Relaxed structures: Sc3Al2N5

The amount of Mg in Sc3Al2N5 was varied, by putting it in place of one Al atom in cells of 30 and 20 atoms. In each cell the atoms and the lattice relaxed.

Sc3Al2N5 (R-3m), relaxed in PBE (VASP):
{"group": "R-3m", "cell": {"a": 3.08, "c": 37.663}, "sites": [["Al", "6c", 0, 0, 0.1977], ["N", "3b", 0, 0, 0.5], ["N", "6c", 0, 0, 0.1057], ["N", "6c", 0, 0, 0.2981], ["Sc", "3a", 0, 0, 0], ["Sc", "6c", 0, 0, 0.4038]]}

Mg substituting for Al in Sc3Al2N5 (R-3m), 16.7% Mg, relaxed in PBE (VASP):
30
Lattice="-4.6492 -2.6842 -0.0005 0.0004 -5.3691 -0.0002 1.5507 0.8953 12.564" pbc="T T T"
Sc -3.097 -5.37 0.002
Sc 0 -5.367 0.002
Sc -1.552 -2.686 0
N -1.549 -4.474 1.3
N -3.1 -1.789 1.3
N 0 -1.79 1.302
Sc -3.107 -3.584 2.666
Sc 0.001 -3.569 2.666
Sc -1.54 -0.9 2.666
N -3.044 -5.4 3.932
N 0.001 -5.305 3.933
N -1.603 -2.716 3.932
Al -1.548 -4.474 5.115
Al -3.098 -1.789 5.115
Mg 0.001 -1.789 5.142
N -1.628 -6.218 6.332
N 0.001 -3.67 6.333
N -3.02 -3.533 6.333
Al -3.093 -5.372 7.432
Al 0.001 -5.362 7.432
Al -1.556 -2.688 7.432
N -1.549 -4.474 8.624
N -3.099 -1.789 8.624
N 0 -1.79 8.57
Sc -1.55 -6.263 9.903
Sc -3.098 -3.578 9.904
Sc 0.001 -3.58 9.903
N -3.1 -5.368 11.236
N -1.549 -2.684 11.236
N 0.001 -0.001 11.236

Mg substituting for Al in Sc3Al2N5 (R-3m), 25% Mg, spin-polarized, relaxed in PBE (VASP):
20
Lattice="1.5519 2.688 0 -1.5519 2.688 0 0 1.792 25.2998" pbc="T T T"
N 0 3.584 1.205
Sc 0 1.792 2.626
N 0 5.376 3.817
Mg 0 3.584 5.149
N 0 1.792 6.544
Al 0 5.376 7.532
N 0 3.584 8.784
Sc 0 1.792 10.031
N 0 5.376 11.396
Sc 0 3.584 12.688
N 0 1.792 14.028
Sc 0 5.376 15.339
N 0 3.584 16.668
Al 0 1.792 17.795
N 0 5.376 18.956
Al 0 3.584 20.131
N 0 1.792 21.243
Sc 0 5.376 22.589
N 0 3.584 23.881
Sc 0 1.792 25.246
